Trigonal Cr4MoN5 from first principles

Cr4MoN5 was built from Ti4MoN5 (R-3m; itself made from TiN by substitution) by replacing Ti by Cr.

How was it computed?
PBE: plane-wave DFT (VASP), gave the structure
MACE-MPA-0: machine-learned potential, relaxed for itself
r2SCAN: meta-GGA DFT (VASP), at the PBE geometry

Computing times, on virtual CPUs of a shared server
Method | k-points | One run
PBE (VASP) | 11×11×11 | 3.8 min on 8 CPUs
r2SCAN (VASP) | 11×11×11 | 13 min on 16 CPUs
MACE-MPA-0 | n/a | under 1 s on 1 CPU
One run is the wall time to compute the 10-atom cell from scratch, at fixed geometry with those k-points, plus any analysis of its bands, orbitals and charges, which differs between methods.

A machine-learned potential finds that this structure, once disturbed, distorts and gains at least 27 meV per atom. In a related crystal, the density of states at E_F still moved on a denser k-mesh. The density of states is a broadened average over interpolated bands, and can be 20% or more from the value at the Fermi level itself. The spins were started parallel, and another order may lie lower.

What does the calculation predict?
Property | PBE | MACE-MPA-0 | r2SCAN
Formation energy (eV/atom) | −0.332 | −0.352 | n/a
Spin moment per atom (μB) | 1.04 | n/a | 1.15
Volume per atom (Å³) | 9.22 | 9.08 | n/a
Bulk modulus (GPa) | n/a | 164 | n/a
Density of states at E_F (states/eV per atom) | 0.86 | n/a | 0.26

It has no band gap in PBE, and the states at the Fermi level are mainly Cr d.

What is known of its stability?
At 0 K, MACE-MPA-0 finds it unstable, with imaginary vibration at the zone centre (down to 63i cm⁻¹).

Where are the atoms?
The crystal is trigonal (R-3m). Its primitive cell in extended XYZ format, in Å:
10
Lattice="-1.4726 -2.5506 0 -1.4726 2.5506 0 1.4726 -0.8502 -12.2743" pbc="T T T"
N -1.473 -0.85 -1.355
N 0 0 -10.92
N -1.473 -0.85 -8.552
N 0 -1.7 -6.137
N 0 0 -3.722
Cr -1.473 0.85 -2.551
Cr 0 -1.7 -9.723
Cr 0 0 -7.31
Cr -1.473 -0.85 -4.965
Mo 0 0 0